Relaxed structures: Zr3Sb4

The amount of Si in Zr3Sb4 was varied, by putting it in place of one Sb atom (next to 4 Sb and 6 Zr) in cells of 35, 14 and 7 atoms. In each cell the atoms and the lattice relaxed.

Zr3Sb4 (I4/mmm), relaxed in vdW-DF2 (VASP):
{"group": "I4/mmm", "cell": {"a": 3.957, "c": 24.592}, "sites": [["Sb", "4e", 0, 0, 0.1673], ["Sb", "4e", 0, 0, 0.4373], ["Zr", "2a", 0, 0, 0], ["Zr", "4e", 0, 0, 0.2918]]}

Zr3Sb4 (I4/mmm), relaxed in HSE06 (our DFT code):
{"group": "I4/mmm", "cell": {"a": 3.827, "c": 22.14}, "sites": [["Sb", "4e", 0, 0, 0.1574], ["Sb", "4e", 0, 0, 0.4327], ["Zr", "2a", 0, 0, 0], ["Zr", "4e", 0, 0, 0.2933]]}

Si substituting for Sb (next to 4 Sb and 6 Zr) in Zr3Sb4 (I4/mmm), 5% Si, relaxed in r2SCAN (our DFT code):
{"group": "I4", "cell": {"a": 8.596, "c": 22.383}, "sites": [["Sb", "2a", 0, 0, 0.2339], ["Sb", "2a", 0, 0, 0.3672], ["Sb", "2a", 0, 0, 0.6413], ["Sb", "8c", 0.0966, 0.2885, 0.8673], ["Sb", "8c", 0.0971, 0.3008, 0.4575], ["Sb", "8c", 0.1017, 0.3025, 0.1389], ["Sb", "8c", 0.1029, 0.3037, 0.7335], ["Si", "2a", 0, 0, 0.9754], ["Zr", "2a", 0, 0, 0.097], ["Zr", "2a", 0, 0, 0.5065], ["Zr", "2a", 0, 0, 0.7918], ["Zr", "8c", 0.0967, 0.3009, 0.3032], ["Zr", "8c", 0.0979, 0.2906, 0.0042], ["Zr", "8c", 0.0999, 0.3006, 0.5921]]}

Si substituting for Sb (next to 4 Sb and 6 Zr) in Zr3Sb4 (I4/mmm), 5% Si, relaxed in PBEsol (our DFT code):
{"group": "I4", "cell": {"a": 8.476, "c": 21.8}, "sites": [["Sb", "2a", 0, 0, 0.232], ["Sb", "2a", 0, 0, 0.3679], ["Sb", "2a", 0, 0, 0.6456], ["Sb", "8c", 0.0959, 0.2873, 0.869], ["Sb", "8c", 0.0966, 0.3011, 0.4537], ["Sb", "8c", 0.1016, 0.3013, 0.1442], ["Sb", "8c", 0.1026, 0.303, 0.7324], ["Si", "2a", 0, 0, 0.967], ["Zr", "2a", 0, 0, 0.0927], ["Zr", "2a", 0, 0, 0.5085], ["Zr", "2a", 0, 0, 0.793], ["Zr", "8c", 0.0977, 0.3009, 0.3017], ["Zr", "8c", 0.0985, 0.2916, 0.0068], ["Zr", "8c", 0.0995, 0.3009, 0.5906]]}

Si substituting for Sb (next to 4 Sb and 6 Zr) in Zr3Sb4 (I4/mmm), 5% Si, relaxed in vdW-DF2 (VASP):
{"group": "I4", "cell": {"a": 8.844, "c": 24.291}, "sites": [["Sb", "2a", 0, 0, 0.2365], ["Sb", "2a", 0, 0, 0.3646], ["Sb", "2a", 0, 0, 0.6328], ["Sb", "8c", 0.0971, 0.3015, 0.4655], ["Sb", "8c", 0.0973, 0.2927, 0.8642], ["Sb", "8c", 0.1012, 0.3035, 0.131], ["Sb", "8c", 0.103, 0.3023, 0.7367], ["Si", "2a", 0, 0, 0.984], ["Zr", "2a", 0, 0, 0.0972], ["Zr", "2a", 0, 0, 0.5065], ["Zr", "2a", 0, 0, 0.7948], ["Zr", "8c", 0.0965, 0.3005, 0.303], ["Zr", "8c", 0.0972, 0.2881, 0.0045], ["Zr", "8c", 0.1011, 0.3, 0.591]]}

Si substituting for Sb (next to 4 Sb and 6 Zr) in Zr3Sb4 (I4/mmm), 5% Si, relaxed in HSE06 (our DFT code):
{"group": "I4", "cell": {"a": 8.537, "c": 22.137}, "sites": [["Sb", "2a", 0, 0, 0.2332], ["Sb", "2a", 0, 0, 0.3676], ["Sb", "2a", 0, 0, 0.6425], ["Sb", "8c", 0.0964, 0.2876, 0.868], ["Sb", "8c", 0.097, 0.3009, 0.456], ["Sb", "8c", 0.1018, 0.3022, 0.1408], ["Sb", "8c", 0.1027, 0.3035, 0.733], ["Si", "2a", 0, 0, 0.9729], ["Zr", "2a", 0, 0, 0.0962], ["Zr", "2a", 0, 0, 0.507], ["Zr", "2a", 0, 0, 0.7918], ["Zr", "8c", 0.0965, 0.3009, 0.3028], ["Zr", "8c", 0.0981, 0.2908, 0.005], ["Zr", "8c", 0.0998, 0.3009, 0.5916]]}

Si substituting for Sb (next to 4 Sb and 6 Zr) in Zr3Sb4 (I4/mmm), 12.5% Si, relaxed in r2SCAN (our DFT code):
14
Lattice="-3.8193 3.8193 0 -3.8191 -3.8191 0 -1.9095 -1.9095 11.0413" pbc="T T T"
Zr -3.819 -3.819 0.048
Zr -3.819 0 0.004
Sb -5.729 -1.909 1.53
Sb -1.91 -1.91 1.513
Sb -3.819 0 3.401
Si -3.819 -3.819 3.671
Zr -5.729 -1.909 4.527
Zr -1.91 -1.91 4.521
Zr -3.819 -3.819 6.401
Zr -3.819 0 6.427
Sb -5.729 -1.909 7.541
Sb -1.91 -1.91 7.541
Sb -3.819 -3.819 9.55
Sb -3.819 0 9.572

Si substituting for Sb (next to 4 Sb and 6 Zr) in Zr3Sb4 (I4/mmm), 12.5% Si, relaxed in PBEsol (our DFT code):
14
Lattice="-3.772 3.772 0 -3.772 -3.772 0 -1.886 -1.886 10.778" pbc="T T T"
Zr -3.772 -3.772 0.052
Sb -5.658 -1.886 1.526
Sb -1.886 -1.886 1.506
Sb -3.772 0 3.285
Si -3.772 -3.772 3.425
Zr -5.658 -1.886 4.47
Zr -1.886 -1.886 4.462
Zr -3.772 -3.772 6.181
Zr -3.772 0 6.251
Sb -5.658 -1.886 7.442
Sb -1.886 -1.886 7.444
Sb -3.772 -3.772 9.302
Sb -3.772 0 9.329
Zr -5.658 -1.886 10.773

Si substituting for Sb (next to 4 Sb and 6 Zr) in Zr3Sb4 (I4/mmm), 12.5% Si, relaxed in vdW-DF2 (VASP):
14
Lattice="-3.9505 3.9505 0 -3.9498 -3.9498 0 -1.9749 -1.9749 12.128" pbc="T T T"
Zr -3.95 -3.95 0.143
Sb -5.925 -1.975 1.574
Sb -1.975 -1.975 1.582
Sb -3.95 0 4.04
Si -3.95 -3.95 4.475
Zr -5.925 -1.975 4.86
Zr -1.975 -1.975 4.869
Zr -3.95 0 7.106
Zr -3.95 -3.95 7.175
Sb -5.925 -1.975 7.959
Sb -1.975 -1.975 7.98
Sb -3.95 -3.95 10.555
Sb -3.95 0 10.559
Zr -5.925 -1.975 12.02

Si substituting for Sb (next to 4 Sb and 6 Zr) in Zr3Sb4 (I4/mmm), 12.5% Si, relaxed in HSE06 (our DFT code):
14
Lattice="-3.7952 3.7952 0 -3.7952 -3.7952 0 -1.8976 -1.8976 10.8731" pbc="T T T"
Zr -3.795 -3.795 0.052
Sb -5.693 -1.898 1.53
Sb -1.898 -1.898 1.506
Sb -3.795 0 3.327
Si -3.795 -3.795 3.515
Zr -5.693 -1.898 4.492
Zr -1.898 -1.898 4.481
Zr -3.795 -3.795 6.261
Zr -3.795 0 6.32
Sb -5.693 -1.898 7.477
Sb -1.898 -1.898 7.479
Sb -3.795 -3.795 9.387
Sb -3.795 0 9.419
Zr -5.693 -1.898 10.867

Si substituting for Sb (next to 4 Sb and 6 Zr) in Zr3Sb4 (I4/mmm), 25% Si, relaxed in r2SCAN (our DFT code):
7
Lattice="0 -3.7774 0 -3.7774 0 0 1.8887 -1.8887 -10.8872" pbc="T T T"
Zr -1.889 -1.889 -10.85
Sb 0 -3.777 -9.326
Si -1.889 -1.889 -7.406
Zr 0 -3.777 -6.439
Zr -1.889 -1.889 -4.64
Sb 0 -3.777 -3.426
Sb -1.889 -1.889 -1.461

Si substituting for Sb (next to 4 Sb and 6 Zr) in Zr3Sb4 (I4/mmm), 25% Si, relaxed in PBEsol (our DFT code):
7
Lattice="0 -3.7261 0 -3.7261 0 0 1.8631 -1.8631 -10.6962" pbc="T T T"
Zr -1.863 -1.863 -10.656
Sb 0 -3.726 -9.131
Si -1.863 -1.863 -7.373
Zr 0 -3.726 -6.284
Zr -1.863 -1.863 -4.594
Sb 0 -3.726 -3.301
Sb -1.863 -1.863 -1.445

Si substituting for Sb (next to 4 Sb and 6 Zr) in Zr3Sb4 (I4/mmm), 25% Si, relaxed in vdW-DF2 (VASP):
7
Lattice="0 -3.9047 0 -3.9047 0 0 1.9524 -1.9524 -12.0944" pbc="T T T"
Zr -1.952 -1.952 -12.063
Sb 0 -3.905 -10.497
Si -1.952 -1.952 -7.726
Zr 0 -3.905 -7.334
Zr -1.952 -1.952 -5.004
Sb 0 -3.905 -4.159
Sb -1.952 -1.952 -1.596

Si substituting for Sb (next to 4 Sb and 6 Zr) in Zr3Sb4 (I4/mmm), 25% Si, relaxed in HSE06 (our DFT code):
7
Lattice="0 -3.7513 0 -3.7513 0 0 1.8757 -1.8757 -10.7769" pbc="T T T"
Zr -1.876 -1.876 -10.746
Sb 0 -3.751 -9.214
Si -1.876 -1.876 -7.378
Zr 0 -3.751 -6.349
Zr -1.876 -1.876 -4.608
Sb 0 -3.751 -3.358
Sb -1.876 -1.876 -1.455
